Relaxed structures: Ga8P7As

One point defect at a time was put into Ga8P7As: As-on-P antisite (site 4 of 7); Ga vacancy (site 2 of 8); Ga vacancy (site 5 of 8). The perfect cell has 32 atoms. Its lattice was held, and the atoms relaxed.

Ga8P7As (P1), relaxed in r2SCAN:
32
Lattice="-0.0019 -7.7459 -0.0008 8.4484 1.9385 0.0009 0.4459 1.9376 10.0481" pbc="T T T"
Ga 8.437 -1.934 0.019
Ga 8.438 1.939 0.019
P 3.99 -5.808 0.959
P 3.99 -1.935 0.959
Ga 5.326 -3.872 1.247
Ga 5.327 0.001 1.247
P 0.886 -3.873 2.201
P 0.886 0 2.202
Ga 2.207 -5.809 2.514
Ga 2.208 -1.936 2.515
P 6.232 -3.871 3.434
P 6.233 0.002 3.434
Ga 7.559 -1.934 3.768
Ga 7.56 1.939 3.768
P 3.109 -5.808 4.69
P 3.109 -1.935 4.691
Ga 4.435 -3.872 4.961
Ga 4.436 0.001 4.961
P 8.479 -1.934 5.954
P 8.48 1.939 5.955
Ga 1.353 -5.809 6.275
Ga 1.353 -1.936 6.275
As 5.333 -3.871 7.22
As 5.334 0.002 7.221
Ga 6.741 -1.934 7.548
Ga 6.742 1.939 7.549
P 2.196 -1.935 8.492
P 2.197 1.938 8.493
Ga 3.51 -3.871 8.836
Ga 3.511 0.002 8.836
P 7.565 -1.933 9.753
P 7.566 1.94 9.753

Ga8P7As (P1), relaxed in PBEsol:
32
Lattice="-0.0006 -7.7315 -0.0002 8.4205 1.9336 -0.0015 0.4415 1.9331 10.0301" pbc="T T T"
Ga 8.408 -1.932 0.018
Ga 8.409 1.934 0.018
P 3.977 -5.798 0.958
P 3.977 -1.932 0.958
Ga 5.308 -3.865 1.243
Ga 5.309 0.001 1.243
P 0.883 -3.866 2.198
P 0.883 0 2.198
Ga 2.199 -5.798 2.51
Ga 2.2 -1.933 2.51
P 6.213 -3.865 3.425
P 6.213 0 3.425
Ga 7.534 -1.932 3.759
Ga 7.534 1.934 3.759
P 3.099 -5.799 4.681
P 3.099 -1.933 4.682
Ga 4.42 -3.865 4.948
Ga 4.42 0 4.948
P 8.452 -1.932 5.94
P 8.452 1.933 5.94
Ga 1.349 -5.798 6.264
Ga 1.349 -1.933 6.264
As 5.313 -3.865 7.206
As 5.314 0.001 7.206
Ga 6.721 -1.932 7.533
Ga 6.721 1.934 7.533
P 2.186 -1.932 8.477
P 2.186 1.933 8.477
Ga 3.495 -3.865 8.822
Ga 3.495 0.001 8.822
P 7.538 -1.932 9.735
P 7.538 1.934 9.735

A neutral As-on-P antisite (site 4 of 7) in Ga8P7As (P1), 32-atom cell, relaxed in r2SCAN:
32
Lattice="-0.0019 -7.7459 -0.0008 8.4484 1.9385 0.0009 0.4459 1.9376 10.0481" pbc="T T T"
Ga 8.437 -5.806 0.008
Ga 8.428 -1.936 0.021
P 3.995 -5.808 0.969
P 3.982 -1.936 0.952
Ga 5.32 -3.865 1.241
Ga 5.319 -0.005 1.255
P 0.888 -3.872 2.199
P 0.893 0 2.184
Ga 2.207 -5.807 2.515
Ga 2.209 -1.937 2.514
P 6.237 -3.862 3.417
P 6.226 -0.008 3.432
Ga 7.54 1.936 3.708
Ga 7.567 -1.933 3.765
P 3.124 -5.801 4.684
P 3.124 -1.943 4.686
Ga 4.454 -3.872 4.951
Ga 4.436 0.002 4.965
P 8.48 -1.934 5.953
As 8.477 1.939 5.953
Ga 1.389 -5.767 6.28
Ga 1.388 -1.977 6.283
As 5.32 -3.86 7.225
As 5.32 -0.008 7.228
Ga 6.744 -1.934 7.549
Ga 6.693 1.939 7.592
P 2.193 -1.944 8.506
P 2.207 1.947 8.497
Ga 3.498 -0.004 8.836
Ga 3.513 -3.865 8.855
P 7.562 -1.934 9.753
P 7.559 1.941 9.772

A neutral As-on-P antisite (site 4 of 7) in Ga8P7As (P1), 32-atom cell, relaxed in PBEsol:
32
Lattice="-0.0006 -7.7315 -0.0002 8.4205 1.9336 -0.0015 0.4415 1.9331 10.0301" pbc="T T T"
Ga 8.41 -5.796 0.006
Ga 8.398 -1.933 0.021
P 3.983 -5.798 0.969
P 3.968 -1.933 0.95
Ga 5.301 -3.858 1.237
Ga 5.3 -0.007 1.252
P 0.885 -3.865 2.195
P 0.89 -0.001 2.179
Ga 2.199 -5.797 2.511
Ga 2.201 -1.934 2.51
P 6.219 -3.855 3.406
P 6.205 -0.01 3.423
Ga 7.514 1.931 3.696
Ga 7.543 -1.93 3.756
P 3.114 -5.791 4.674
P 3.115 -1.941 4.676
Ga 4.441 -3.866 4.938
Ga 4.421 0.001 4.953
P 8.453 -1.932 5.939
As 8.448 1.934 5.939
Ga 1.386 -5.755 6.269
Ga 1.385 -1.976 6.272
As 5.299 -3.854 7.211
As 5.299 -0.011 7.214
Ga 6.724 -1.933 7.535
Ga 6.669 1.934 7.579
P 2.181 -1.942 8.492
P 2.197 1.943 8.481
Ga 3.498 -3.858 8.842
Ga 3.481 -0.006 8.821
P 7.534 -1.933 9.735
P 7.531 1.935 9.755

A neutral Ga vacancy (site 2 of 8) in Ga8P7As (P1), 32-atom cell, spin-polarized, relaxed in r2SCAN:
31
Lattice="-0.0019 -7.7459 -0.0008 8.4484 1.9385 0.0009 0.4459 1.9376 10.0481" pbc="T T T"
Ga 0.006 -3.88 0.085
Ga 0.006 0.005 0.075
P 3.992 -5.81 0.974
P 3.987 -1.935 0.967
Ga 5.309 -3.878 1.261
Ga 5.312 0.004 1.26
P 0.957 -3.931 2.226
P 0.959 0.066 2.221
Ga 2.178 -1.933 2.509
P 6.242 -3.869 3.442
P 6.244 -0.001 3.432
Ga 7.602 -1.938 3.731
Ga 7.599 1.94 3.725
P 3.08 -5.807 4.618
P 3.104 -1.934 4.688
Ga 4.404 -3.892 4.925
Ga 4.41 0.022 4.917
P 8.472 -1.936 5.948
P 8.472 1.941 5.946
Ga 1.364 -5.81 6.24
Ga 1.35 -1.935 6.279
As 5.308 -3.879 7.226
As 5.312 0.012 7.207
Ga 6.737 -1.935 7.541
Ga 6.748 1.938 7.554
P 2.181 -1.933 8.502
P 2.182 1.936 8.489
Ga 3.503 0.004 8.846
Ga 3.481 -3.875 8.877
P 7.558 -1.935 9.756
P 7.566 1.943 9.764

A neutral Ga vacancy (site 2 of 8) in Ga8P7As (P1), 32-atom cell, spin-polarized, relaxed in PBEsol (doubtful):
31
Lattice="-0.0006 -7.7315 -0.0002 8.4205 1.9336 -0.0015 0.4415 1.9331 10.0301" pbc="T T T"
Ga 8.417 -1.939 0.098
Ga 0.018 0.009 0.071
P 3.984 -1.934 0.968
P 3.828 -5.801 1.12
Ga 5.255 -3.917 1.261
Ga 5.26 0.047 1.257
P 0.989 -3.959 2.221
P 1.013 0.124 2.212
Ga 2.169 -1.923 2.498
P 6.223 -3.865 3.434
P 6.242 0.001 3.409
Ga 7.59 -1.942 3.713
Ga 7.597 1.944 3.702
P 3.038 -5.805 4.471
P 3.111 -1.931 4.675
Ga 4.373 -3.922 4.912
Ga 4.399 0.047 4.894
P 8.458 -1.94 5.928
P 8.458 1.94 5.928
Ga 1.402 -5.801 6.19
Ga 1.358 -1.934 6.264
As 5.269 -3.88 7.229
As 5.297 0.008 7.184
Ga 6.72 -1.945 7.521
Ga 6.737 1.938 7.544
P 2.166 -1.934 8.495
P 2.185 1.937 8.461
Ga 3.491 0 8.836
Ga 3.477 -3.867 8.924
P 7.517 -1.942 9.746
P 7.53 1.946 9.762

A neutral Ga vacancy (site 5 of 8) in Ga8P7As (P1), 32-atom cell, spin-polarized, relaxed in r2SCAN:
31
Lattice="-0.0019 -7.7459 -0.0008 8.4484 1.9385 0.0009 0.4459 1.9376 10.0481" pbc="T T T"
Ga 8.438 -1.935 0.027
Ga 8.409 1.935 0.042
P 3.984 -5.811 0.966
P 3.977 -1.929 0.965
Ga 5.332 -3.869 1.31
Ga 5.336 0.001 1.296
P 0.881 -3.874 2.214
P 0.891 0 2.205
Ga 2.191 -5.811 2.536
Ga 2.191 -1.936 2.536
P 6.287 -3.91 3.447
P 6.305 0.065 3.442
Ga 7.536 -1.928 3.771
P 3.114 -5.808 4.706
P 3.116 -1.937 4.701
Ga 4.476 -3.876 4.926
Ga 4.479 0.003 4.91
P 8.445 1.937 5.846
P 8.481 -1.934 5.957
Ga 1.314 -5.851 6.256
Ga 1.324 -1.9 6.255
As 5.329 -3.882 7.218
As 5.324 0.013 7.211
Ga 6.746 -1.932 7.55
Ga 6.801 1.935 7.502
P 2.184 -1.935 8.485
P 2.175 1.934 8.504
Ga 3.507 -3.876 8.837
Ga 3.502 0.001 8.839
P 7.543 -1.929 9.765
P 7.55 1.933 9.755

A neutral Ga vacancy (site 5 of 8) in Ga8P7As (P1), 32-atom cell, spin-polarized, relaxed in PBEsol:
31
Lattice="-0.0006 -7.7315 -0.0002 8.4205 1.9336 -0.0015 0.4415 1.9331 10.0301" pbc="T T T"
Ga 8.409 -1.934 0.025
Ga 8.395 1.933 0.107
P 3.956 -5.812 0.974
P 3.951 -1.919 0.977
Ga 5.301 -3.864 1.317
Ga 5.324 -0.003 1.289
P 0.89 -3.869 2.206
P 0.715 -0.001 2.36
Ga 2.141 -5.853 2.53
Ga 2.142 -1.884 2.528
P 6.308 -3.942 3.429
P 6.335 0.114 3.42
Ga 7.512 -1.921 3.748
P 3.108 -5.797 4.69
P 3.124 -1.932 4.67
Ga 4.475 -3.875 4.893
Ga 4.484 0.012 4.878
P 8.424 1.928 5.755
P 8.468 -1.931 5.933
Ga 1.338 -1.889 6.234
Ga 1.314 -5.852 6.252
As 5.319 -3.878 7.191
As 5.316 0.014 7.188
Ga 6.74 -1.932 7.531
Ga 6.802 1.931 7.457
P 2.18 -1.934 8.463
P 2.154 1.927 8.508
Ga 3.495 -3.878 8.821
Ga 3.493 0.003 8.828
P 7.534 1.936 9.722
P 7.512 -1.932 9.753
